Crystal record: Ba3Co (Cmmm)

This crystal was derived from Ba3Ni (Cmmm) by replacing Ni by Co.

Structure relaxed by r2SCAN in our DFT code. Relaxed separately: the hybrid HSE06 (our DFT code), PBEsol (our DFT code) and the machine-learned potential MACE-MPA-0.

Computing times, on virtual CPUs of a shared AMD EPYC server
Method | k-points | One run
r2SCAN (our DFT code) | 7×7×9 | 71 s on 1 CPU
r2SCAN (VASP) | 7×7×9 | not given
PBEsol (our DFT code) | 7×7×9 | 35 s on 1 CPU
r2SCAN+rVV10 (our DFT code) | 7×7×9 | 38 s on 1 CPU
HSE06 (our DFT code) | 6×6×7 | 62 s on 4 CPUs
MACE-MPA-0 | n/a | under 1 s on 1 CPU
PBEsol+DMFT (w2dynamics) | 8×6×6 | not given
One run is the wall time to compute the 4-atom cell from scratch, at fixed geometry with those k-points, plus any analysis of its bands, orbitals and charges, which differs between methods. DMFT's k-points and times are for primitive cells, which can have fewer atoms, and one run covers its bands and all the iterations of its loop.

A machine-learned potential finds that this structure, once disturbed, distorts and gains at least 38 meV per atom. The properties listed below are for a state with no moment on Co. The Fermi velocity is from interpolated bands, which at times puts it 10 to 20% too low. HSE06 tends to make a metal's bands too wide and its moments too large, so a GGA is often nearer to measurement. The density of states is a broadened average over interpolated bands, and can be 20% or more from the value at the Fermi level itself.

{"space_group": "Cmmm (No. 65)", "abc_angstrom": [6.202, 14.033, 4.353], "angles": [90, 90, 90], "sites": [["Co", "2b", 0, 0.5, 0], ["Ba", "2a", 0, 0, 0], ["Ba", "4j", 0, 0.3556, 0.5]]}

At 0 K, PBEsol finds it unstable, with imaginary vibration at the zone centre (down to 59i cm⁻¹). In r2SCAN it is unstable against its elements.

Formation energy (eV/atom): r2SCAN gives 0.404, HSE06 gives 0.478, PBEsol gives 0.288, MACE-MPA-0 gives 0.325
Volume per atom (Å³): r2SCAN gives 47.36, HSE06 gives 48.25, PBEsol gives 43.25, MACE-MPA-0 gives 48.65
Density of states at E_F (states/eV per atom): r2SCAN gives 0.94, HSE06 gives 0.56, PBEsol gives 0.99
Highest phonon at Γ (cm⁻¹): HSE06 gives 103, PBEsol gives 96, MACE-MPA-0 gives 110
Mean Fermi velocity (10⁵ m/s): r2SCAN gives 2.8, HSE06 gives 4.0, PBEsol gives 2.6

It has no band gap in r2SCAN. It has none in HSE06 either. Dynamical mean-field theory (PBEsol+DMFT in w2dynamics; U = 7.3 eV and J = 0.88 eV on Co d) describes the paramagnet at 600 K. Such results depend on U and J. The paramagnet is a Fermi liquid. It has a mass enhancement of 1.7 and no large unscreened d moment.